Relaxed structures: Ni2SSe

Sheets with different numbers of (001) layers were taken from layered Ni2SSe, stacked as in the bulk. Each sheet stands free in vacuum, and its atoms and in-plane lattice relaxed.

A sheet of Ni2SSe (P4mm), 1 layer, relaxed in rev-vdW-DF2 (VASP):
4
Lattice="3.7753 0 0 0 3.7753 0 0 0 15.5819" pbc="T T F"
S 1.888 1.888 6.537
Ni 1.888 0 7.664
Ni 0 1.888 7.664
Se 0 0 9.052

A sheet of Ni2SSe (P4mm), 2 layers, relaxed in rev-vdW-DF2 (VASP):
8
Lattice="3.7616 0 0 0 3.7616 0 0 0 20.4405" pbc="T T F"
S 1.881 1.881 6.546
Ni 1.881 0 7.675
Ni 0 1.881 7.675
Se 0 0 9.086
S 1.881 1.881 11.356
Ni 1.881 0 12.512
Ni 0 1.881 12.512
Se 0 0 13.905

A sheet of Ni2SSe (P4mm), 3 layers, relaxed in rev-vdW-DF2 (VASP):
12
Lattice="3.7548 0 0 0 3.7548 0 0 0 25.2992" pbc="T T F"
S 1.877 1.877 6.522
Ni 1.877 0 7.657
Ni 0 1.877 7.657
Se 0 0 9.072
S 1.877 1.877 11.373
Ni 1.877 0 12.526
Ni 0 1.877 12.526
Se 0 0 13.936
S 1.877 1.877 16.225
Ni 1.877 0 17.387
Ni 0 1.877 17.387
Se 0 0 18.786

A sheet of Ni2SSe (P4mm), 5 layers, relaxed in rev-vdW-DF2 (VASP):
20
Lattice="3.7521 0 0 0 3.7521 0 0 0 35.0165" pbc="T T F"
S 1.876 1.876 6.508
Ni 1.876 0 7.644
Ni 0 1.876 7.644
Se 0 0 9.061
S 1.876 1.876 11.358
Ni 1.876 0 12.515
Ni 0 1.876 12.515
Se 0 0 13.926
S 1.876 1.876 16.226
Ni 1.876 0 17.383
Ni 0 1.876 17.383
Se 0 0 18.795
S 1.876 1.876 21.099
Ni 1.876 0 22.256
Ni 0 1.876 22.256
Se 0 0 23.669
S 1.876 1.876 25.949
Ni 1.876 0 27.113
Ni 0 1.876 27.113
Se 0 0 28.513
